Computed properties of InGa3Sb4 (Pm)

The starting structure is that of GaSb (P6_3mc), with 1/4 of the Ga replaced by In in one ordered arrangement.

VASP relaxed the cell in PBE, with PBE PAW potentials (Ga_d, In_d, Sb), a 450 eV cutoff, Gaussian smearing of 0.02 eV. A copy was also relaxed with the machine-learned potential PET-MAD-S 1.6.

Computing times, on virtual CPUs of a shared server
Method | k-points | One run
PBE (VASP) | 4×6×3 | not given
r2SCAN (GPAW) | 4×6×3 | 6.8 min on 2 CPUs
PET-MAD-S 1.6 | n/a | under 1 s on 1 CPU
One run is the wall time to compute the 8-atom cell from scratch, at fixed geometry with those k-points, plus any analysis of its bands, orbitals and charges, which differs between methods.

Method | Formation energy (eV/atom) | Volume per atom (Å³) | Bulk modulus (GPa) | Highest TO phonon at Γ (cm⁻¹)
PBE | −0.126 | 31.58 | 42 | 206
PET-MAD-S 1.6 | −0.212 | 30.42 | 46 | 214

It has no band gap in PBE.

At 0 K, PBE finds no imaginary vibration at the zone centre.

The crystal is monoclinic, Pm (No. 6), with a = 7.342 Å, b = 4.453 Å, c = 7.728 Å, β = 90.0°. Its sites are Ga 1a (0.500, 0, 0.162), 1b (0.500, 1/2, 0.670), 1a (0.000, 0, 0.833); In 1b (0.998, 1/2, 0.335); Sb 1a (0.134, 0, 0.153), 1b (0.609, 1/2, 0.334), 1b (0.130, 1/2, 0.680), 1a (0.630, 0, 0.832). In has 4 Sb at 2.82 to 2.85 Å; Ga has 4 Sb at 2.66 to 2.73 Å.